Trigonal ScAgS2 from first principles

ScAgS2 was built from ScCuS2 (P3m1) by replacing Cu by Ag.

How was it computed?
Structure relaxed by r2SCAN in the program VASP. Also run on that structure: the hybrid PBE0 (PySCF). Relaxed separately: PBEsol (Quantum ESPRESSO) and the machine-learned potential SevenNet-0.

Computing times, on virtual CPUs of a shared Intel Xeon server
Method | k-points | One run
r2SCAN (VASP) | 9×9×5 | not given
r2SCAN (GPAW) | 9×9×5 | 1.8 min on 2 CPUs
PBEsol (Quantum ESPRESSO) | 9×9×5 | not given
SCAN (GPAW) | 9×9×5 | 2.3 min on 2 CPUs
PBE0 (PySCF) | 5×5×3 | not given
SevenNet-0 | n/a | under 1 s on 1 CPU
One run is the wall time to compute the 4-atom cell from scratch, at fixed geometry with those k-points, plus any analysis of its bands, orbitals and charges, which differs between methods.

The PBE0 k-mesh misses a band edge, which was reached by a step of 0.17 eV along the r2SCAN bands. The formation energy's elemental references include the S8 molecule.

Where are the atoms?
data_ScAgS2
_symmetry_space_group_name_H-M 'P3m1'
_symmetry_Int_Tables_number 156
_cell_length_a 3.783
_cell_length_b 3.783
_cell_length_c 6.744
_cell_angle_alpha 90
_cell_angle_beta 90
_cell_angle_gamma 120
loop_
_atom_site_label
_atom_site_fract_x
_atom_site_fract_y
_atom_site_fract_z
S1 0.6667 0.3333 0.2137
S2 0.3333 0.6667 0.797
Sc1 0 0 0.9944
Ag1 0.3333 0.6667 0.4377

Sc has 6 S at 2.56 to 2.64 Å; Ag has 4 S at 2.42 to 2.66 Å.

What does the calculation predict?
Property | Method and value
Band gap (eV) | r2SCAN gives 1.83, PBE0 gives 3.17, PBEsol gives 1.34
Formation energy (eV/atom) | r2SCAN gives −1.434, PBEsol gives −1.258, SevenNet-0 gives −1.231
Volume per atom (Å³) | r2SCAN gives 20.90, PBEsol gives 20.05, SevenNet-0 gives 21.09
Mean static permittivity | PBEsol gives 18.3
Bulk modulus (GPa) | PBEsol gives 80, SevenNet-0 gives 62
Harmonic-mean electron mass (m_e) | r2SCAN gives 0.923, PBEsol gives 0.818

In r2SCAN the gap is indirect; the valence edge is mainly S p and Ag d; the conduction edge is mainly Sc d.

What is known of its stability?
At 0 K, PBEsol finds no imaginary vibration at the zone centre.